Relaxed structures: FeCo2Ge

The amount of Mg in FeCo2Ge was varied, by putting it in place of one Co atom in cells of 32, 16 and 8 atoms. In each cell the atoms and the lattice relaxed.

Mg substituting for Co in FeCo2Ge (Fm-3m), 6.25% Mg, spin-polarized, relaxed in PBEsol:
{"group": "F-43m", "cell": {"a": 11.366}, "sites": [["Co", "4b", 0, 0, 0.5], ["Co", "4c", 0.25, 0.25, 0.25], ["Co", "4d", 0.25, 0.25, 0.75], ["Co", "24f", 0, 0, 0.2478], ["Co", "24g", 0.0001, 0.25, 0.75], ["Fe", "16e", 0.1233, 0.1233, 0.6233], ["Fe", "16e", 0.1288, 0.1288, 0.1288], ["Ge", "16e", 0.1241, 0.1241, 0.3759], ["Ge", "16e", 0.1302, 0.1302, 0.8698], ["Mg", "4a", 0, 0, 0]]}

Mg substituting for Co in FeCo2Ge (Fm-3m), 6.25% Mg, spin-polarized, relaxed in r2SCAN:
{"group": "F-43m", "cell": {"a": 11.483}, "sites": [["Co", "4b", 0, 0, 0.5], ["Co", "4c", 0.25, 0.25, 0.25], ["Co", "4d", 0.25, 0.25, 0.75], ["Co", "24f", 0, 0, 0.2486], ["Co", "24g", 0.0003, 0.25, 0.25], ["Fe", "16e", 0.1243, 0.1243, 0.6243], ["Fe", "16e", 0.1284, 0.1284, 0.1284], ["Ge", "16e", 0.1244, 0.1244, 0.3756], ["Ge", "16e", 0.1294, 0.1294, 0.8706], ["Mg", "4a", 0, 0, 0]]}

Mg substituting for Co in FeCo2Ge (Fm-3m), 12.5% Mg, spin-polarized, relaxed in PBEsol:
{"group": "P-43m", "cell": {"a": 5.714}, "sites": [["Co", "1b", 0.5, 0.5, 0.5], ["Co", "3c", 0, 0.5, 0.5], ["Co", "3d", 0, 0, 0.5], ["Fe", "4e", 0.2558, 0.2558, 0.7442], ["Ge", "4e", 0.2588, 0.2588, 0.2588], ["Mg", "1a", 0, 0, 0]]}

Mg substituting for Co in FeCo2Ge (Fm-3m), 12.5% Mg, spin-polarized, relaxed in r2SCAN:
{"group": "P-43m", "cell": {"a": 5.78}, "sites": [["Co", "1b", 0.5, 0.5, 0.5], ["Co", "3c", 0, 0.5, 0.5], ["Co", "3d", 0, 0, 0.5], ["Fe", "4e", 0.256, 0.256, 0.744], ["Ge", "4e", 0.2579, 0.2579, 0.2579], ["Mg", "1a", 0, 0, 0]]}

Mg substituting for Co in FeCo2Ge (Fm-3m), 25% Mg, spin-polarized, relaxed in PBEsol:
8
Lattice="-2.5903 -2.5903 0 -2.5903 2.5903 0 0 0 -7.1167" pbc="T T T"
Mg -1.295 -1.295 -5.337
Co -1.295 1.295 -5.337
Fe -2.59 0 -3.43
Ge 0 0 -3.405
Co -1.295 -1.295 -1.779
Co -1.295 1.295 -1.779
Ge -2.59 0 -0.153
Fe 0 0 -0.129
